Relaxed structures: NiTiO3

A uniaxial stress strained NiTiO3 along [0001]. Positive strain is tensile. The atoms and the rest of the lattice relaxed, so that the only stress is the imposed one.

NiTiO3 (R-3), spin-polarized, relaxed in HSE06 (VASP):
{"group": "R-3", "cell": {"a": 5.026, "c": 13.795}, "sites": [["Ni", "6c", 0, 0, 0.1498], ["O", "18f", 0.0172, 0.7021, 0.2537], ["Ti", "6c", 0, 0, 0.356]]}

NiTiO3 (R-3), -2% uniaxial strain along [0001], spin-polarized, relaxed in HSE06 (VASP):
{"group": "R-3", "cell": {"a": 5.049, "c": 13.52}, "sites": [["Ni", "6c", 0, 0, 0.1487], ["O", "18f", 0.0172, 0.7025, 0.2533], ["Ti", "6c", 0, 0, 0.3562]]}

NiTiO3 (R-3), -2% uniaxial strain along [0001], spin-polarized, relaxed in PBEsol (Quantum ESPRESSO):
{"group": "R-3", "cell": {"a": 5.032, "c": 13.282}, "sites": [["Ni", "6c", 0, 0, 0.1507], ["O", "18f", 0.0107, 0.6974, 0.2516], ["Ti", "6c", 0, 0, 0.356]]}

NiTiO3 (R-3), -2% uniaxial strain along [0001], spin-polarized, relaxed in r2SCAN (VASP):
{"group": "R-3", "cell": {"a": 5.055, "c": 13.452}, "sites": [["Ni", "6c", 0, 0, 0.1492], ["O", "18f", 0.0137, 0.7001, 0.2524], ["Ti", "6c", 0, 0, 0.3563]]}

NiTiO3 (R-3), -1% uniaxial strain along [0001], spin-polarized, relaxed in HSE06 (VASP):
{"group": "R-3", "cell": {"a": 5.037, "c": 13.658}, "sites": [["Ni", "6c", 0, 0, 0.1493], ["O", "18f", 0.0172, 0.3149, 0.2535], ["Ti", "6c", 0, 0, 0.356]]}

NiTiO3 (R-3), -1% uniaxial strain along [0001], spin-polarized, relaxed in PBEsol (Quantum ESPRESSO):
{"group": "R-3", "cell": {"a": 5.018, "c": 13.418}, "sites": [["Ni", "6c", 0, 0, 0.1512], ["O", "18f", 0.0107, 0.6973, 0.2518], ["Ti", "6c", 0, 0, 0.3559]]}

NiTiO3 (R-3), -1% uniaxial strain along [0001], spin-polarized, relaxed in r2SCAN (VASP):
{"group": "R-3", "cell": {"a": 5.043, "c": 13.589}, "sites": [["Ni", "6c", 0, 0, 0.1498], ["O", "18f", 0.0137, 0.3137, 0.2526], ["Ti", "6c", 0, 0, 0.3562]]}

NiTiO3 (R-3), +1% uniaxial strain along [0001], spin-polarized, relaxed in HSE06 (VASP):
{"group": "R-3", "cell": {"a": 5.015, "c": 13.934}, "sites": [["Ni", "6c", 0, 0, 0.1504], ["O", "18f", 0.0172, 0.3153, 0.2538], ["Ti", "6c", 0, 0, 0.3559]]}

NiTiO3 (R-3), +1% uniaxial strain along [0001], spin-polarized, relaxed in PBEsol (Quantum ESPRESSO):
{"group": "R-3", "cell": {"a": 4.992, "c": 13.689}, "sites": [["Ni", "6c", 0, 0, 0.1522], ["O", "18f", 0.0106, 0.3136, 0.2521], ["Ti", "6c", 0, 0, 0.3557]]}

NiTiO3 (R-3), +1% uniaxial strain along [0001], spin-polarized, relaxed in r2SCAN (VASP):
{"group": "R-3", "cell": {"a": 5.019, "c": 13.864}, "sites": [["Ni", "6c", 0, 0, 0.1509], ["O", "18f", 0.0136, 0.6995, 0.2529], ["Ti", "6c", 0, 0, 0.356]]}

NiTiO3 (R-3), +2% uniaxial strain along [0001], spin-polarized, relaxed in HSE06 (VASP):
{"group": "R-3", "cell": {"a": 5.004, "c": 14.072}, "sites": [["Ni", "6c", 0, 0, 0.151], ["O", "18f", 0.0172, 0.7016, 0.254], ["Ti", "6c", 0, 0, 0.3558]]}

NiTiO3 (R-3), +2% uniaxial strain along [0001], spin-polarized, relaxed in PBEsol (Quantum ESPRESSO):
{"group": "R-3", "cell": {"a": 4.98, "c": 13.824}, "sites": [["Ni", "6c", 0, 0, 0.1527], ["O", "18f", 0.0106, 0.6969, 0.2523], ["Ti", "6c", 0, 0, 0.3557]]}

NiTiO3 (R-3), +2% uniaxial strain along [0001], spin-polarized, relaxed in r2SCAN (VASP):
{"group": "R-3", "cell": {"a": 5.007, "c": 14.001}, "sites": [["Ni", "6c", 0, 0, 0.1514], ["O", "18f", 0.0136, 0.3143, 0.2531], ["Ti", "6c", 0, 0, 0.356]]}

NiTiO3 (R-3), +2% uniaxial strain along [0001], other dimensions held, spin-polarized, relaxed in HSE06 (VASP):
{"group": "R-3", "cell": {"a": 5.026, "c": 14.072}, "sites": [["Ni", "6c", 0, 0, 0.1508], ["O", "18f", 0.0175, 0.3688, 0.9207], ["Ti", "6c", 0, 0, 0.3559]]}

NiTiO3 (R-3), +2% uniaxial strain along [0001], other dimensions held, spin-polarized, relaxed in PBEsol (Quantum ESPRESSO):
{"group": "R-3", "cell": {"a": 5.005, "c": 13.824}, "sites": [["Ni", "6c", 0, 0, 0.1526], ["O", "18f", 0.0115, 0.3139, 0.2524], ["Ti", "6c", 0, 0, 0.3558]]}

NiTiO3 (R-3), +2% uniaxial strain along [0001], other dimensions held, spin-polarized, relaxed in r2SCAN (VASP):
{"group": "R-3", "cell": {"a": 5.03, "c": 14.001}, "sites": [["Ni", "6c", 0, 0, 0.1512], ["O", "18f", 0.0144, 0.6999, 0.2531], ["Ti", "6c", 0, 0, 0.3561]]}
